Relaxed structures: CuAlCr4S8

In CuAlCr4S8, every Al atom was replaced by Fe, Ga or In. Each began in the structure of CuAlCr4S8, and the atoms and the lattice relaxed within its symmetry.

CuFeCr4S8 (F-43m), spin-polarized, not the ground state, relaxed in PBE (Quantum ESPRESSO):
{"group": "F-43m", "cell": {"a": 9.917}, "sites": [["Cr", "16e", 0.1226, 0.1226, 0.8774], ["Cu", "4c", 0.25, 0.25, 0.25], ["Fe", "4b", 0, 0, 0.5], ["S", "16e", 0.117, 0.117, 0.117], ["S", "16e", 0.1331, 0.1331, 0.6331]]}

CuGaCr4S8 (F-43m), spin-polarized, relaxed in PBE (Quantum ESPRESSO):
{"group": "F-43m", "cell": {"a": 9.976}, "sites": [["Cr", "16e", 0.1212, 0.1212, 0.1212], ["Cu", "4d", 0.25, 0.25, 0.75], ["Ga", "4b", 0, 0, 0.5], ["S", "16e", 0.1164, 0.1164, 0.8836], ["S", "16e", 0.1348, 0.1348, 0.3652]]}
